Trigonal MnGeTe3 from first principles

The starting structure is a calculated one, made by putting other elements into a structure from the Materials Project or the Crystallography Open Database and relaxing it with the learned potential PET-OMat.

Method
Our DFT code relaxed the cell in r2SCAN+rVV10, with our DFT code's soft PAW datasets, plane waves to 500 eV, Gaussian smearing of 0.1 eV. That geometry also served for LDA (VASP). A copy was also relaxed with rVV10 (our DFT code).

Computing times, on virtual CPUs of a shared AMD EPYC server
Method | k-points | One run
r2SCAN+rVV10 (our DFT code) | 6×6×6 | 2.2 min on 2 CPUs
r2SCAN+rVV10 (VASP) | 6×6×6 | not given
rVV10 (our DFT code) | 6×6×6 | 61 s on 2 CPUs
LDA (VASP) | 6×6×6 | not given
r2SCAN (our DFT code) | 6×6×6 | 81 s on 2 CPUs
mBEEF (VASP) | 6×6×6 | not given
HSE12 (our DFT code) | 3×3×3 | 80 s on 4 CPUs
HSE06 (our DFT code) | 6×6×6 | 87 s on 16 CPUs
PBEsol+DMFT (w2dynamics) | 6×6×6 | not given
One run is the wall time to compute the 10-atom cell from scratch, at fixed geometry with those k-points, plus any analysis of its bands, orbitals and charges, which differs between methods. DMFT's k-points and times are for primitive cells, which can have fewer atoms, and one run covers its bands and all the iterations of its loop.

r2SCAN+rVV10 tends to overstate a metal's moments. The formation energy's elemental references include antiferromagnetic fcc Mn. The density of states is a broadened average over interpolated bands, and can be 20% or more from the value at the Fermi level itself. Bulk MnGeTe3 was computed with parallel spins. At its relaxed geometry under rVV10, the lower of two antiparallel starts ends about 55 meV per magnetic atom higher, and no other order was tried.

Structure
data_MnGeTe3
_symmetry_space_group_name_H-M 'R-3'
_symmetry_Int_Tables_number 148
_cell_length_a 6.923
_cell_length_b 6.923
_cell_length_c 20.544
_cell_angle_alpha 90
_cell_angle_beta 90
_cell_angle_gamma 120
loop_
_atom_site_label
_atom_site_fract_x
_atom_site_fract_y
_atom_site_fract_z
Mn1 0 0 0.1653
Ge1 0 0 0.4416
Te1 0.337 0.0324 0.0797

Properties
Property | r2SCAN+rVV10 | rVV10 | LDA
Formation energy (eV/atom) | −0.277 | −0.074 | n/a
Spin moment per atom (μB) | 0.80 | 0.68 | 0.70
Volume per atom (Å³) | 28.42 | 28.48 | n/a
Bulk modulus (GPa) | n/a | 32 | n/a
Density of states at E_F (states/eV per atom) | 0.37 | 0.46 | 0.54

It has no band gap in r2SCAN+rVV10, and the states at the Fermi level are mainly Te p. It has none in HSE06 either. Dynamical mean-field theory (PBEsol+DMFT in w2dynamics; U = 6 eV and J = 0.76 eV on Mn d; a static U of 2 eV on Te p) describes the paramagnet at 600 K. Such results depend on U and J, and some true Mott insulators stay metals. The paramagnet is a bad metal, in which d electrons of Mn scatter too strongly to form quasiparticles, so it has no mass enhancement. It has unscreened d moments of up to 3.9 μB.